Relaxed structures: Ru3Co3Ge2Si4

One point defect at a time was put into Ru3Co3Ge2Si4: Co-on-Si antisite (next to 4 Co, 2 Ge, 4 Ru and 4 Si); Co-on-Ge antisite. The perfect cell has 36 atoms. Its lattice was held, and the atoms relaxed.

Ru3Co3Ge2Si4 (Amm2), spin-polarized, relaxed in r2SCAN:
{"group": "Amm2", "cell": {"a": 5.804, "b": 4.094, "c": 12.197}, "sites": [["Co", "2a", 0, 0, 0.0044], ["Co", "2b", 0.5, 0, 0.004], ["Co", "2b", 0.5, 0, 0.6606], ["Ge", "4c", 0.2515, 0, 0.8372], ["Ru", "2a", 0, 0, 0.3354], ["Ru", "2a", 0, 0, 0.6621], ["Ru", "2b", 0.5, 0, 0.3336], ["Si", "4c", 0.2553, 0, 0.5042], ["Si", "4c", 0.259, 0, 0.1585]]}

Ru3Co3Ge2Si4 (Amm2), spin-polarized, relaxed in PBEsol:
{"group": "Amm2", "cell": {"a": 5.826, "b": 4.074, "c": 12.092}, "sites": [["Co", "2a", 0, 0, 0.0049], ["Co", "2b", 0.5, 0, 0.0037], ["Co", "2b", 0.5, 0, 0.6613], ["Ge", "4c", 0.2513, 0, 0.8383], ["Ru", "2a", 0, 0, 0.3349], ["Ru", "2a", 0, 0, 0.6618], ["Ru", "2b", 0.5, 0, 0.3325], ["Si", "4c", 0.2566, 0, 0.5043], ["Si", "4c", 0.2581, 0, 0.1579]]}

A neutral Co-on-Si antisite (next to 4 Co, 2 Ge, 4 Ru and 4 Si) in Ru3Co3Ge2Si4 (Amm2), 36-atom cell, spin-polarized, relaxed in r2SCAN (doubtful: the result may have an error that comes from the set-up or the analysis):
36
Lattice="5.8037 4.0938 0 0 -6.1407 -6.0983 0 6.1407 -6.0983" pbc="T T T"
Co 1.571 -0.005 -10.301
Si 4.354 4.091 -10.255
Co 2.919 2.117 -10.227
Ge 1.473 -2.019 -8.158
Ge 1.464 2.019 -8.157
Ru 0.009 -4.087 -8.065
Ge 4.349 2.047 -8.069
Ru 0.008 4.089 -8.089
Ru 2.898 4.085 -8.124
Ru 5.792 4.089 -8.076
Ge 4.347 6.141 -8.098
Ru 2.921 0.007 -8.034
Co 5.746 -2.055 -6.069
Si 4.339 4.081 -6.06
Co 2.968 6.137 -6.114
Si 4.318 8.2 -6.061
Si 1.487 -4.166 -6.01
Co 2.897 -2.055 -6.043
Co 0.009 -2.029 -6.041
Si 1.475 0.002 -6.038
Si 4.305 -0.004 -6.042
Co 2.888 2.064 -6.049
Si 1.478 4.161 -6.008
Co 5.79 6.13 -6.049
Si 1.506 -2.038 -4.17
Si 1.492 2.044 -4.174
Si 4.302 2.041 -4.173
Si 4.232 6.148 -4.153
Ru 0 0.012 -4.115
Co 2.884 0.004 -4.128
Ru 5.749 0.043 -4.124
Co 2.941 4.033 -4.133
Ru 5.752 8.123 -4.114
Ge 1.461 0 -2.001
Ru 2.9 2.051 -2.034
Ge 4.348 4.093 -1.982

A neutral Co-on-Si antisite (next to 4 Co, 2 Ge, 4 Ru and 4 Si) in Ru3Co3Ge2Si4 (Amm2), 36-atom cell, spin-polarized, relaxed in PBEsol (doubtful: the result may have an error that comes from the set-up or the analysis):
36
Lattice="5.8262 4.0741 0 0 -6.1112 -6.0458 0 6.1112 -6.0458" pbc="T T T"
Co 1.697 -0.038 -10.39
Si 4.325 4.06 -10.131
Co 2.861 2.21 -10.036
Ge 4.42 6.11 -8.163
Ge 1.471 -2.03 -8.076
Ru 0.003 -0.011 -8.064
Ge 1.459 2.031 -8.054
Ru 2.9 0.014 -8.005
Ge 4.363 2.037 -7.988
Ru 0.01 4.08 -8.016
Ru 2.911 4.062 -8.046
Ru 0.01 -4.063 -7.904
Co 3.237 6.084 -6.286
Co 5.588 -2.084 -5.962
Co 2.859 -2.003 -5.976
Co 0.002 -1.925 -5.98
Si 1.455 0.026 -5.999
Si 4.268 -0.009 -5.999
Co 0.057 2.01 -6.008
Co 2.866 2.043 -5.981
Si 4.373 4.076 -5.996
Si 4.283 8.141 -5.988
Si 1.609 -4.435 -5.916
Si 1.577 4.327 -5.885
Ru 5.791 0.034 -4.15
Si 4.128 6.123 -4.196
Si 1.469 -2.007 -4.115
Co 2.886 0.011 -4.098
Si 4.347 2.042 -4.133
Si 1.469 2.06 -4.116
Ru 5.735 8.075 -4.081
Ru 0.012 0.053 -4.048
Co 2.972 3.906 -3.979
Ru 2.905 2.034 -2.009
Ge 4.35 4.077 -1.951
Ge 1.465 -0.006 -1.923

A neutral Co-on-Ge antisite in Ru3Co3Ge2Si4 (Amm2), 36-atom cell, spin-polarized, relaxed in r2SCAN (doubtful: the result may have an error that comes from the set-up or the analysis):
36
Lattice="5.8037 4.0938 0 0 -6.1407 -6.0983 0 6.1407 -6.0983" pbc="T T T"
Si 1.518 0.001 -10.332
Co 2.895 2.009 -10.266
Si 4.26 4.082 -10.241
Ru 5.786 0.049 -8.153
Ru 2.917 4.042 -8.167
Ge 1.459 -2.032 -8.075
Ru 2.894 -0.001 -8.143
Ge 1.445 2.037 -8.08
Ge 4.343 2.048 -8.076
Ru 5.802 4.102 -8.109
Ge 4.249 6.146 -8.15
Ru 5.788 8.119 -8.148
Si 1.491 -4.255 -6.113
Si 1.48 4.26 -6.118
Si 4.314 8.202 -6.062
Co 2.844 -2.062 -6.033
Co 0.007 -2.041 -6.04
Co 5.566 -2.043 -6.04
Si 1.488 -0.003 -6.042
Si 4.263 0.012 -6.04
Co 0.046 2.034 -6.033
Co 2.88 2.058 -6.037
Si 4.384 4.065 -6.032
Co 3.139 6.126 -6.028
Ru 0.003 -4.114 -4.171
Si 4.31 2.048 -4.173
Ru 0.035 4.116 -4.169
Co 2.912 4.123 -4.178
Si 1.489 -2.021 -4.109
Ru 0.025 -0.01 -4.112
Co 2.887 0.011 -4.121
Si 1.488 2.017 -4.121
Si 4.367 6.148 -4.121
Ru 2.916 2.124 -2.106
Ge 4.411 4.096 -2.009
Co 1.465 0.007 -1.59

A neutral Co-on-Ge antisite in Ru3Co3Ge2Si4 (Amm2), 36-atom cell, spin-polarized, relaxed in PBEsol (doubtful: the result may have an error that comes from the set-up or the analysis):
36
Lattice="5.8262 4.0741 0 0 -6.1112 -6.0458 0 6.1112 -6.0458" pbc="T T T"
Si 1.509 -0.007 -10.192
Co 2.919 2.009 -10.172
Si 4.303 4.075 -10.191
Ru 2.874 4.002 -8.248
Ru 2.886 0.011 -8.056
Ru 5.8 4.108 -8.091
Ge 1.427 -2.015 -7.979
Ru 5.796 0.014 -8.012
Ge 1.412 2.042 -8
Ge 4.348 2.055 -7.995
Ge 4.167 6.12 -7.941
Si 1.585 -4.426 -6.08
Si 1.553 4.358 -6.091
Co 5.585 -2.074 -6.019
Co 2.866 -2.046 -6.015
Si 1.483 0.02 -5.992
Si 4.273 0.004 -5.987
Co 0.035 1.997 -5.987
Co 2.844 2.094 -5.995
Co 5.813 2.13 -5.995
Si 4.392 4.069 -5.957
Si 4.316 8.131 -6.02
Co 3.217 6.081 -5.734
Ru 0.037 -4.082 -4.194
Si 4.341 2.031 -4.153
Si 1.476 -2.038 -4.144
Co 2.908 0.02 -4.101
Si 1.472 2.026 -4.126
Ru 0.043 4.086 -4.136
Co 2.926 4.092 -4.11
Ru 0.071 -0.01 -4.036
Si 4.472 6.108 -3.989
Ru 2.863 2.136 -2.186
Ru 5.772 1.981 -2.044
Ge 4.398 4.061 -1.994
Co 1.603 -0.014 -1.641
